Relaxed structures: IrAs2

Films of IrAs2 with (010) faces were cut to different thicknesses. Each has the bulk's composition, and bare surfaces. The in-plane lattice was held at the bulk's, and all atoms relaxed.

The (010) surface of IrAs2 (P21/c), 6.1 Å film, relaxed in r2SCAN (VASP):
12
Lattice="6.193 0.0143 0 -2.3808 5.6095 0 0 0 17.622" pbc="T T F"
As 2.025 0.749 6.542
As 3.519 3.775 6.463
Ir 4.192 1.629 7.421
Ir -0.488 4.064 7.445
As 0.335 1.864 7.982
As 1.854 4.791 7.959
As 3.431 1.871 9.64
As -1.243 4.784 9.663
Ir 1.096 1.622 10.201
Ir 2.608 4.071 10.177
As 5.122 0.756 11.08
As 0.422 3.768 11.159

The (010) surface of IrAs2 (P21/c), 6.1 Å film, relaxed in PBEsol (GPAW):
12
Lattice="6.1747 -0.0017 0 -2.3881 5.574 0 0 0 17.622" pbc="T T F"
As 2.032 0.734 6.542
As 3.489 3.741 6.466
Ir 4.186 1.612 7.415
Ir -0.505 4.03 7.444
As 0.338 1.845 7.987
As 1.82 4.756 7.97
As 3.426 1.844 9.635
As -1.267 4.757 9.652
Ir 1.098 1.613 10.207
Ir 2.582 4.029 10.178
As 5.12 0.733 11.08
As 0.401 3.742 11.156

The (010) surface of IrAs2 (P21/c), 9.1 Å film, relaxed in r2SCAN (VASP):
18
Lattice="6.193 0.0143 0 -2.3808 5.6095 0 0 0 20.6633" pbc="T T F"
As 3.502 3.782 6.38
As 2.046 0.734 6.532
Ir 4.194 1.656 7.415
Ir -0.508 4.054 7.427
As 0.358 1.873 8.016
As 1.872 4.778 7.979
As 3.406 1.91 9.575
As -1.257 4.765 9.562
Ir 1.154 1.518 10.331
Ir 2.658 4.106 10.332
As 5.069 0.859 11.101
As 0.406 3.714 11.088
As 3.454 3.751 12.647
As 1.94 0.846 12.684
Ir 4.32 1.57 13.236
Ir -0.382 3.968 13.248
As 1.766 4.889 14.131
As 0.31 1.842 14.284

The (010) surface of IrAs2 (P21/c), 9.1 Å film, relaxed in PBEsol (GPAW):
18
Lattice="6.1747 -0.0017 0 -2.3881 5.574 0 0 0 20.6633" pbc="T T F"
As 3.486 3.734 6.367
As 2.071 0.704 6.53
Ir 4.2 1.631 7.413
Ir -0.516 4.006 7.428
As 0.376 1.845 8.026
As 1.851 4.733 7.986
As 3.408 1.885 9.575
As -1.28 4.734 9.551
Ir 1.16 1.505 10.336
Ir 2.627 4.068 10.327
As 5.066 0.839 11.112
As 0.378 3.687 11.088
As 3.411 3.727 12.637
As 1.936 0.839 12.678
Ir 4.303 1.566 13.236
Ir -0.414 3.941 13.251
As 1.716 4.868 14.133
As 0.301 1.838 14.296

The (010) surface of IrAs2 (P21/c), 12.2 Å film, relaxed in r2SCAN (VASP):
24
Lattice="6.193 0.0143 0 -2.3808 5.6095 0 0 0 23.7046" pbc="T T F"
As 3.502 3.784 6.404
As 2.023 0.75 6.518
Ir 4.189 1.646 7.407
Ir -0.503 4.058 7.426
As 0.352 1.869 8.016
As 1.865 4.776 7.992
As 3.417 1.905 9.564
As -1.236 4.751 9.571
Ir 1.156 1.524 10.327
Ir 2.655 4.101 10.332
As 5.06 0.868 11.095
As 0.392 3.71 11.107
As 1.964 0.861 12.61
As 3.489 3.717 12.598
Ir 4.252 1.532 13.378
Ir -0.441 4.094 13.373
As 0.321 1.898 14.14
As 1.861 4.758 14.133
As 3.448 1.877 15.688
As -1.231 4.769 15.713
Ir 1.092 1.639 16.297
Ir 2.594 4.065 16.279
As 5.12 0.757 17.186
As 0.405 3.777 17.3

The (010) surface of IrAs2 (P21/c), 12.2 Å film, relaxed in PBEsol (GPAW):
24
Lattice="6.1747 -0.0017 0 -2.3881 5.574 0 0 0 23.7046" pbc="T T F"
As 3.474 3.747 6.408
As 2.038 0.729 6.527
Ir 4.187 1.627 7.409
Ir -0.516 4.018 7.429
As 0.36 1.848 8.029
As 1.834 4.735 8.007
As 3.411 1.884 9.566
As -1.263 4.724 9.565
Ir 1.156 1.517 10.337
Ir 2.621 4.066 10.333
As 5.054 0.852 11.108
As 0.364 3.687 11.113
As 1.967 0.853 12.597
As 3.451 3.686 12.592
Ir 4.243 1.516 13.368
Ir -0.466 4.067 13.371
As 0.324 1.885 14.138
As 1.825 4.723 14.139
As 3.448 1.847 15.676
As -1.254 4.736 15.697
Ir 1.099 1.627 16.296
Ir 2.571 4.017 16.276
As 5.125 0.729 17.178
As 0.387 3.748 17.296
